Relaxed structures: Ca2ZnWO6

In Ca2ZnWO6, every W atom was replaced by S or Se. Each began in the structure of Ca2ZnWO6, and the atoms and the lattice relaxed within its symmetry.

Ca2ZnWO6 (R3), relaxed in PBEsol (VASP):
{"group": "R3", "cell": {"a": 5.5, "c": 13.582}, "sites": [["Ca", "3a", 0, 0, 0.4995], ["Ca", "3a", 0, 0, 0.9986], ["O", "9b", 0.0263, 0.6024, 0.0259], ["O", "9b", 0.087, 0.3417, 0.8639], ["W", "3a", 0, 0, 0.2701], ["Zn", "3a", 0, 0, 0.7632]]}

Ca2ZnWO6 (R3), relaxed in r2SCAN (VASP):
{"group": "R3", "cell": {"a": 5.526, "c": 13.553}, "sites": [["Ca", "3a", 0, 0, 0.002], ["Ca", "3a", 0, 0, 0.5022], ["O", "9b", 0.025, 0.5978, 0.0248], ["O", "9b", 0.0908, 0.3431, 0.8628], ["W", "3a", 0, 0, 0.2698], ["Zn", "3a", 0, 0, 0.7642]]}

Ca2ZnWO6 (R3), relaxed in HSE06 (VASP):
{"group": "R3", "cell": {"a": 5.518, "c": 13.672}, "sites": [["Ca", "3a", 0, 0, 0.0009], ["Ca", "3a", 0, 0, 0.5009], ["O", "9b", 0.0116, 0.4239, 0.4685], ["O", "9b", 0.0934, 0.7322, 0.3081], ["W", "3a", 0, 0, 0.7299], ["Zn", "3a", 0, 0, 0.2374]]}

Ca2ZnSO6 (R-3), relaxed in r2SCAN (VASP):
{"group": "R-3", "cell": {"a": 5.279, "c": 12.581}, "sites": [["Ca", "6c", 0, 0, 0.2485], ["O", "18f", 0.0393, 0.5755, 0.7434], ["S", "3a", 0, 0, 0], ["Zn", "3b", 0, 0, 0.5]]}

Ca2ZnSO6 (R-3), relaxed in HSE06 (VASP):
{"group": "R-3", "cell": {"a": 5.269, "c": 12.581}, "sites": [["Ca", "6c", 0, 0, 0.2482], ["O", "18f", 0.0421, 0.5777, 0.7427], ["S", "3a", 0, 0, 0], ["Zn", "3b", 0, 0, 0.5]]}

Ca2ZnSeO6 (R-3), relaxed in PBEsol (VASP):
{"group": "R-3", "cell": {"a": 5.435, "c": 12.832}, "sites": [["Ca", "6c", 0, 0, 0.2467], ["O", "18f", 0.0285, 0.5887, 0.7478], ["Se", "3a", 0, 0, 0], ["Zn", "3b", 0, 0, 0.5]]}

Ca2ZnSeO6 (R-3), relaxed in r2SCAN (VASP):
{"group": "R-3", "cell": {"a": 5.43, "c": 12.882}, "sites": [["Ca", "6c", 0, 0, 0.2475], ["O", "18f", 0.0287, 0.5839, 0.7469], ["Se", "3a", 0, 0, 0], ["Zn", "3b", 0, 0, 0.5]]}

Ca2ZnSeO6 (R-3), relaxed in HSE06 (VASP):
{"group": "R-3", "cell": {"a": 5.424, "c": 12.9}, "sites": [["Ca", "6c", 0, 0, 0.2467], ["O", "18f", 0.0319, 0.5867, 0.7463], ["Se", "3a", 0, 0, 0], ["Zn", "3b", 0, 0, 0.5]]}

Ca2ZnSeO6 (R3), held on the lattice of Ca2ZnWO6, relaxed in PBEsol (VASP):
{"group": "R3", "cell": {"a": 5.5, "c": 13.582}, "sites": [["Ca", "3a", 0, 0, 0.4974], ["Ca", "3a", 0, 0, 0.9993], ["O", "9b", 0.022, 0.437, 0.4673], ["O", "9b", 0.1049, 0.7365, 0.3109], ["Se", "3a", 0, 0, 0.7282], ["Zn", "3a", 0, 0, 0.2396]]}

Ca2ZnSeO6 (R3), held on the lattice of Ca2ZnWO6, relaxed in r2SCAN (VASP):
{"group": "R3", "cell": {"a": 5.526, "c": 13.547}, "sites": [["Ca", "3a", 0, 0, 0.4937], ["Ca", "3a", 0, 0, 0.9932], ["O", "9b", 0.0256, 0.4432, 0.4691], ["O", "9b", 0.1109, 0.7433, 0.3132], ["Se", "3a", 0, 0, 0.7286], ["Zn", "3a", 0, 0, 0.2366]]}

Ca2ZnSeO6 (R3), held on the lattice of Ca2ZnWO6, relaxed in HSE06 (VASP):
{"group": "R3", "cell": {"a": 5.518, "c": 13.678}, "sites": [["Ca", "3a", 0, 0, 0.5018], ["Ca", "3a", 0, 0, 0.999], ["O", "9b", 0.0395, 0.5971, 0.0218], ["O", "9b", 0.1081, 0.362, 0.8686], ["Se", "3a", 0, 0, 0.2725], ["Zn", "3a", 0, 0, 0.7565]]}
